Relaxed structures: HfNb

The crystal structure of HfNb was changed from C2/m to CuPt type or CsCl type. The composition was held, and the atoms and the lattice relaxed within each structure's symmetry.

HfNb (C2/m), unstable to distortion according to a learned potential, relaxed in PBEsol (Quantum ESPRESSO):
{"group": "C2/m", "cell": {"a": 20.228, "b": 2.934, "c": 5.328, "beta": 98.34}, "sites": [["Hf", "4i", 0.0599, 0.5, 0.2694], ["Hf", "4i", 0.187, 0, 0.5807], ["Nb", "4i", 0.0644, 0, 0.7723], ["Nb", "4i", 0.1883, 0.5, 0.0846]]}

HfNb (R-3m), unstable to distortion according to a learned potential, relaxed in PBEsol (Quantum ESPRESSO):
{"group": "R-3m", "cell": {"a": 3.041, "c": 14.743}, "sites": [["Hf", "3a", 0, 0, 0], ["Nb", "3b", 0, 0, 0.5]]}

HfNb (Pm-3m), unstable to distortion according to a learned potential, relaxed in PBEsol (Quantum ESPRESSO):
{"group": "Pm-3m", "cell": {"a": 3.372}, "sites": [["Hf", "1a", 0, 0, 0], ["Nb", "1b", 0.5, 0.5, 0.5]]}
